Tetragonal SrZnTaO4 from first principles

SrZnTaO4 was modelled from SrCaRuO4 (I4mm; itself made from Sr2RuO4 by substitution) by replacing Ca by Zn, then replacing Ru by Ta.

The geometry is from PBEsol (420 eV cutoff) under symmetry constraints. Values from the machine-learned potential MACE-MPA-0 follow a separate relaxation.

Computing times, on virtual CPUs of a shared Intel Xeon (Granite Rapids) server
Method | k-points | One run
PBEsol | 10×10×10 | 43 s on 1 CPU
r2SCAN | 10×10×10 | 74 s on 1 CPU
MACE-MPA-0 | n/a | under 1 s on 1 CPU
One run is the wall time to compute the 7-atom cell from scratch, at fixed geometry with those k-points, plus any analysis of its bands, orbitals and charges, which differs between methods.

A machine-learned potential finds that this structure, once disturbed, distorts and gains at least 155 meV per atom. The density of states is a broadened average over interpolated bands, and can be 20% or more from the value at the Fermi level itself.

Property | PBEsol | MACE-MPA-0
Formation energy (eV/atom) | −2.333 | −2.461
Volume per atom (Å³) | 13.83 | 14.49
Density of states at E_F (states/eV per atom) | 0.32 | n/a

It has no band gap in PBEsol, and the states at the Fermi level are mainly Zn s and O p.

At 0 K, PBEsol finds a vibration that is very soft or unstable.

The crystal is tetragonal (I4mm). Its primitive cell in extended XYZ format, in Å:
7
Lattice="0 -3.8851 0 -3.8851 0 0 1.9426 -1.9426 -6.4136" pbc="T T T"
O 0 -3.885 -2.128
O -1.943 -1.943 -4.421
O 0 -1.943 -0.2
O -1.943 -3.885 -0.2
Zn 0 -3.885 -4.044
Sr -1.943 -1.943 -1.957
Ta -1.943 -1.943 -6.292